Computed properties of Ag2InGaSe4 (I-42m)

This crystal was modelled from Ag2InGaTe4 (I-42m) by replacing Te by Se.

Our DFT code relaxed the cell in r2SCAN, with our DFT code's soft PAW datasets, plane waves to 500 eV, Gaussian smearing of 0.02 eV. That geometry also served for the hybrid HSE06 (VASP).

Computing times, on virtual CPUs of a shared AMD EPYC server
Method | k-points | One run
r2SCAN (our DFT code) | 5×5×5 | 54 s on 1 CPU
r2SCAN+D3(BJ)-ATM (our DFT code) | 5×5×5 | 41 s on 1 CPU
TASK (VASP) | 5×5×5 | not given
HISS (our DFT code) | 3×3×3 | 80 s on 1 CPU
HSE06 (VASP) | 3×3×3 | not given
One run is the wall time to compute the 8-atom cell from scratch, at fixed geometry with those k-points, plus any analysis of its bands, orbitals and charges, which differs between methods.

For the thermal conductivity, force constants were fitted to randomly displaced supercells, with k-meshes of their own, for the phonons' Boltzmann equation with three-phonon, four-phonon and isotope scattering. The crystal is perfect, ordered and at its 0 K volume, and conduction and scattering by electrons are left out. With r2SCAN or PBEsol, half of about 90 measured crystals came within a fifth and nine in ten within a factor of 2, not counting the softest and most anharmonic, for which no value is given. Heat that tunnels between modes is added, by Wigner's formula. A random alloy can conduct several times less than an ordered one, and tens of times less if its masses differ widely. A learned potential lacks long-range dipole forces, and is typically 10 to 25% from DFT.

Property | r2SCAN | HSE06
Band gap (eV) | 0.27 | 0.84
Formation energy (eV/atom) | −0.518 | n/a
Volume per atom (Å³) | 26.39 | n/a
Mean lattice thermal conductivity at 300 K (W/(m K)) | 1.06 | n/a

The r2SCAN gap is so narrow that the bands may be crossed or inverted. Local-orbital LDA in the program SIESTA disagrees on the formation energy, giving −0.318 eV/atom. The machine-learned potential PET-OMat-S disagrees on the mean lattice thermal conductivity at 300 K, giving 1.45 W/(m K).

At 0 K, r2SCAN finds no imaginary vibration at the zone centre, though PBEsol in our DFT code finds a vibration that is very soft or unstable.

The crystal is tetragonal (I-42m). Its primitive cell in JSON:
{"lattice_angstrom": [[-2.8945, 2.8945, 6.2986], [2.8945, -2.8945, 6.2986], [2.8945, 2.8945, -6.2986]], "species": ["Ga", "Ag", "Ag", "In", "Se", "Se", "Se", "Se"], "fractional": [[0.5, 0.5, 0.0], [0.25, 0.75, 0.5], [0.75, 0.25, 0.5], [0.0, 0.0, 0.0], [0.1468, 0.618, 0.0], [0.382, 0.382, 0.5288], [0.618, 0.1468, 0.0], [0.8532, 0.8532, 0.4712]]}